Relaxed structures: Gd2Ti2O7

In Gd2Ti2O7, every Ti atom was replaced by Mn, Mo or Sn. Each began in the structure of Gd2Ti2O7, and the atoms and the lattice relaxed within its symmetry.

Gd2Mn2O7 (C2/m), held on the lattice of Gd2Ti2O7, spin-polarized, relaxed in PBEsol (VASP):
{"group": "C2/m", "cell": {"a": 6.831, "b": 9.43, "c": 5.218, "beta": 101.16}, "sites": [["Gd", "4g", 0, 0.3106, 0], ["Mn", "4i", 0.2348, 0, 0.4066], ["O", "2c", 0, 0, 0.5], ["O", "4i", 0.0995, 0.5, 0.2808], ["O", "8j", 0.232, 0.1522, 0.2031]]}
